Computed properties of V2CO (R-3m)

The starting structure is that of ScN (Fm-3m), with Sc replaced by V and N replaced by equal parts of C and O in one ordered arrangement.

PBEsol: plane-wave DFT (VASP), gave the structure
PET-OMat-S: machine-learned potential, relaxed for itself

Computing times, on virtual CPUs of a shared server
Method | k-points | One run
PBEsol (VASP) | 16×16×16 | 3.2 min on 2 CPUs
r2SCAN (VASP) | 16×16×16 | 10 min on 4 CPUs
PET-OMat-S | n/a | under 1 s on 1 CPU
One run is the wall time to compute the 4-atom cell from scratch, at fixed geometry with those k-points, plus any analysis of its bands, orbitals and charges, which differs between methods.

The density of states is a broadened average over interpolated bands, and can be 20% or more from the value at the Fermi level itself. The formation energy's elemental references include diamond-cubic C. The Fermi velocity is from interpolated bands, which at times puts it 10 to 20% too low.

The crystal is trigonal (R-3m). Its primitive cell in extended XYZ format, in Å:
4
Lattice="1.4627 0.8445 4.8617 -1.4627 0.8445 4.8617 0 -1.6889 4.8617" pbc="T T T"
C 0 0 7.293
O 0 0 0
V 0 0 3.464
V 0 0 11.121

Property | PBEsol | PET-OMat-S
Formation energy (eV/atom) | −1.272 | n/a
Volume per atom (Å³) | 9.01 | 9.96
Bulk modulus (GPa) | n/a | 188
Density of states at E_F (states/eV per atom) | 0.51 | n/a
Mean Fermi velocity (10⁵ m/s) | 4.2 | n/a

It has no band gap in PBEsol, and the states at the Fermi level are mainly V d.

At 0 K, PET-OMat-S finds no imaginary vibration in a supercell of 32 atoms.